Relaxed structures: Ta7WC4

In Ta7WC4, one Ta atom in 14 (site 5 of 7) was replaced by V or Mo. All runs used one cell of 24 atoms, in which the atoms and the lattice relaxed.

Ta7WC4 (Pm), relaxed in HSE06:
{"group": "Pm", "cell": {"a": 5.361, "b": 3.097, "c": 9.788, "beta": 90.03}, "sites": [["C", "1a", 0.4984, 0, 0.9968], ["C", "1a", 0.4999, 0, 0.5014], ["C", "1b", 0.0004, 0.5, 0.5018], ["C", "1b", 0.0009, 0.5, 0.9979], ["Ta", "1a", 0.1674, 0, 0.1238], ["Ta", "1a", 0.1679, 0, 0.6298], ["Ta", "1a", 0.8326, 0, 0.873], ["Ta", "1a", 0.8335, 0, 0.374], ["Ta", "1b", 0.3329, 0.5, 0.3742], ["Ta", "1b", 0.6661, 0.5, 0.6274], ["Ta", "1b", 0.6666, 0.5, 0.1233], ["W", "1b", 0.3333, 0.5, 0.8765]]}

Ta7WC4 (Pm), relaxed in HSE12s:
{"group": "Pm", "cell": {"a": 5.354, "b": 3.093, "c": 9.784, "beta": 90.04}, "sites": [["C", "1a", 0.0005, 0, 0.5018], ["C", "1a", 0.0009, 0, 0.9979], ["C", "1b", 0.4982, 0.5, 0.9967], ["C", "1b", 0.4999, 0.5, 0.5014], ["Ta", "1a", 0.333, 0, 0.3744], ["Ta", "1a", 0.6663, 0, 0.6272], ["Ta", "1a", 0.6666, 0, 0.1231], ["Ta", "1b", 0.1674, 0.5, 0.1237], ["Ta", "1b", 0.1681, 0.5, 0.6297], ["Ta", "1b", 0.8324, 0.5, 0.8731], ["Ta", "1b", 0.8336, 0.5, 0.3742], ["W", "1a", 0.3331, 0, 0.8768]]}

V substituting for Ta (site 5 of 7) in Ta7WC4 (Pm), 1 in 14, relaxed in r2SCAN:
24
Lattice="5.351 -3.0917 -0.0019 -5.351 -3.0917 0.0019 0.0035 3.0917 -9.7614" pbc="T T T"
C -2.668 -1.524 -9.758
C -2.668 1.524 -9.758
C -0.014 0 -9.748
V -1.78 0 -8.634
Ta 0.901 -1.543 -8.534
Ta 3.568 0 -8.541
Ta 0.901 1.543 -8.534
Ta 1.791 -3.092 -6.136
Ta 4.456 -1.554 -6.14
Ta -0.895 -1.537 -6.138
Ta 1.782 0 -6.115
C 0.003 -3.092 -4.882
C -2.675 -1.544 -4.872
C 2.676 -1.547 -4.874
C 0.002 0 -4.87
Ta -1.782 -3.092 -3.636
Ta -4.453 -1.543 -3.607
Ta 0.898 -1.549 -3.609
Ta -1.786 0 -3.63
Ta -0.898 -4.632 -1.233
W -3.559 -3.092 -1.197
W 1.784 -3.092 -1.205
Ta -0.898 -1.551 -1.233
C 0.007 0 -0.01

V substituting for Ta (site 5 of 7) in Ta7WC4 (Pm), 1 in 14, relaxed in PBEsol:
24
Lattice="5.3263 -3.0763 -0.0011 -5.3263 -3.0763 0.0011 0.0021 3.0763 -9.7203" pbc="T T T"
C -2.657 -1.516 -9.717
C -0.015 0 -9.707
C -2.657 1.516 -9.717
V -1.774 0 -8.608
Ta 0.894 -1.536 -8.499
Ta 3.551 0 -8.507
Ta 0.894 1.536 -8.499
Ta 1.783 -3.076 -6.109
Ta -0.891 -1.53 -6.109
Ta 4.436 -1.547 -6.11
Ta 1.774 0 -6.087
C 0.003 -3.076 -4.862
C -2.663 -1.536 -4.853
C 2.663 -1.54 -4.854
C 0.001 0 -4.85
Ta -1.776 -3.076 -3.622
Ta -4.434 -1.535 -3.596
Ta 0.893 -1.541 -3.598
Ta -1.78 0 -3.616
Ta -0.893 -4.609 -1.227
W -3.543 -3.076 -1.189
W 1.776 -3.076 -1.191
Ta -0.893 -1.543 -1.227
C -5.319 -3.076 -0.01

V substituting for Ta (site 5 of 7) in Ta7WC4 (Pm), 1 in 14, relaxed in HSE06:
24
Lattice="5.3365 -3.0827 -0.0005 -5.3365 -3.0827 0.0005 0.0009 3.0827 -9.7524" pbc="T T T"
C -2.66 -1.514 -9.746
C -0.024 0 -9.735
C -2.66 1.514 -9.746
V -1.777 0 -8.644
Ta 0.896 -1.54 -8.532
Ta 3.556 0 -8.539
Ta 0.896 1.54 -8.532
Ta 1.787 -3.083 -6.127
Ta 4.442 -1.551 -6.129
Ta -0.894 -1.532 -6.129
Ta 1.777 0 -6.106
C 0.002 -3.083 -4.878
C -2.669 -1.539 -4.869
C 2.668 -1.543 -4.87
C 0 0 -4.866
Ta -1.779 -3.083 -3.637
Ta -4.442 -1.538 -3.611
Ta 0.894 -1.544 -3.611
Ta -1.784 0 -3.631
Ta -0.895 -4.619 -1.227
W -3.55 -3.083 -1.189
W 1.78 -3.083 -1.189
Ta -0.895 -1.546 -1.227
C 0.006 0 -0.011

V substituting for Ta (site 5 of 7) in Ta7WC4 (Pm), 1 in 14, relaxed in HSE12s:
24
Lattice="5.3281 -3.0785 -0.0003 -5.3281 -3.0785 0.0003 0.0006 3.0785 -9.7467" pbc="T T T"
C -2.654 -1.508 -9.738
C -0.028 0 -9.727
C -2.654 1.508 -9.738
V -1.773 0 -8.641
Ta 0.895 -1.538 -8.528
Ta 3.55 0 -8.536
Ta 0.895 1.538 -8.528
Ta 1.784 -3.078 -6.122
Ta -0.893 -1.529 -6.125
Ta 4.435 -1.549 -6.125
Ta 1.774 0 -6.101
C 0.002 -3.078 -4.876
C -2.665 -1.537 -4.867
C 2.663 -1.541 -4.867
C 0 0 -4.863
Ta -1.776 -3.078 -3.638
Ta -4.435 -1.536 -3.61
Ta 0.893 -1.542 -3.61
Ta -1.781 0 -3.631
Ta -0.894 -4.613 -1.226
W -3.545 -3.078 -1.188
W 1.776 -3.078 -1.187
Ta -0.894 -1.544 -1.226
C 0.007 0 -0.011

Mo substituting for Ta (site 5 of 7) in Ta7WC4 (Pm), 1 in 14, relaxed in r2SCAN:
24
Lattice="5.3683 -3.1008 0.0001 -5.3683 -3.1008 -0.0001 -0.0001 3.1008 -9.7581" pbc="T T T"
Mo -1.79 0 -8.58
Ta 0.9 -1.547 -8.537
Ta 3.575 0 -8.539
Ta 0.9 1.547 -8.537
Ta 1.79 -3.101 -6.125
Ta 4.473 -1.554 -6.128
Ta -0.895 -1.546 -6.128
Ta 1.788 0 -6.104
C 0.002 -3.101 -4.87
C 2.683 -1.551 -4.87
C -2.685 -1.549 -4.87
C 0.001 0 -4.868
Ta -1.791 -3.101 -3.633
Ta 0.899 -1.553 -3.605
Ta -4.469 -1.548 -3.605
Ta -1.795 0 -3.632
Ta -0.9 -4.648 -1.233
W -3.571 -3.101 -1.195
W 1.789 -3.101 -1.218
Ta -0.9 -1.553 -1.233
C 2.673 -4.644 -0.022
C 0.013 -3.101 -0.013
C 2.673 -1.557 -0.022
C 0.004 0 -0.011

Mo substituting for Ta (site 5 of 7) in Ta7WC4 (Pm), 1 in 14, relaxed in PBEsol:
24
Lattice="5.3427 -3.0867 -0.0034 -5.3427 -3.0867 0.0034 0.0062 3.0867 -9.7133" pbc="T T T"
Mo -1.773 0 -8.552
Ta 0.903 -1.541 -8.5
Ta 3.567 0 -8.504
Ta 0.903 1.541 -8.5
Ta 1.784 -3.087 -6.096
Ta -0.89 -1.539 -6.096
Ta 4.453 -1.548 -6.1
Ta 1.781 0 -6.075
C 2.673 -1.545 -4.85
C 0.005 -3.087 -4.848
C -2.67 -1.542 -4.847
C 0.004 0 -4.847
Ta -1.779 -3.087 -3.617
Ta -4.443 -1.541 -3.59
Ta 0.899 -1.545 -3.594
Ta -1.782 0 -3.616
Ta -0.896 -4.627 -1.226
W -3.556 -3.087 -1.183
W 1.779 -3.087 -1.204
Ta -0.896 -1.546 -1.226
C 2.662 -4.626 -0.021
C 0.011 -3.087 -0.01
C 2.662 -1.548 -0.021
C 0.005 0 -0.011

Mo substituting for Ta (site 5 of 7) in Ta7WC4 (Pm), 1 in 14, relaxed in HSE06:
24
Lattice="5.3548 -3.0941 -0.0013 -5.3548 -3.0941 0.0013 0.0024 3.0941 -9.7426" pbc="T T T"
Mo -1.781 0 -8.588
Ta 0.9 -1.545 -8.531
Ta 3.57 0 -8.533
Ta 0.9 1.545 -8.531
Ta 1.787 -3.094 -6.112
Ta 4.462 -1.552 -6.115
Ta -0.893 -1.542 -6.114
Ta 1.784 0 -6.089
C 0.003 -3.094 -4.862
C -2.677 -1.546 -4.862
C 2.677 -1.548 -4.863
C 0.002 0 -4.86
Ta -1.785 -3.094 -3.631
Ta -4.456 -1.545 -3.604
Ta 0.899 -1.549 -3.605
Ta -1.788 0 -3.631
Ta -0.898 -4.639 -1.225
W -3.563 -3.094 -1.179
W 1.783 -3.094 -1.2
Ta -0.898 -1.55 -1.225
C 2.668 -4.634 -0.021
C 0.011 -3.094 -0.011
C 2.668 -1.554 -0.021
C 0.003 0 -0.011

Mo substituting for Ta (site 5 of 7) in Ta7WC4 (Pm), 1 in 14, relaxed in HSE12s:
24
Lattice="5.3476 -3.0896 -0.0003 -5.3476 -3.0896 0.0003 0.0006 3.0896 -9.737" pbc="T T T"
Mo -1.781 0 -8.585
Ta 0.897 -1.543 -8.527
Ta 3.563 0 -8.53
Ta 0.897 1.543 -8.527
Ta 1.784 -3.09 -6.107
Ta -0.892 -1.54 -6.11
Ta 4.456 -1.549 -6.11
Ta 1.781 0 -6.084
C 0.003 -3.09 -4.86
C -2.675 -1.543 -4.86
C 2.673 -1.546 -4.86
C 0.001 0 -4.857
Ta -1.783 -3.09 -3.63
Ta -4.451 -1.543 -3.603
Ta 0.897 -1.547 -3.604
Ta -1.787 0 -3.631
Ta -0.897 -4.632 -1.223
W -3.558 -3.09 -1.178
W 1.78 -3.09 -1.197
Ta -0.897 -1.548 -1.223
C 2.664 -4.629 -0.021
C 0.011 -3.09 -0.011
C 2.664 -1.55 -0.021
C 0.003 0 -0.011
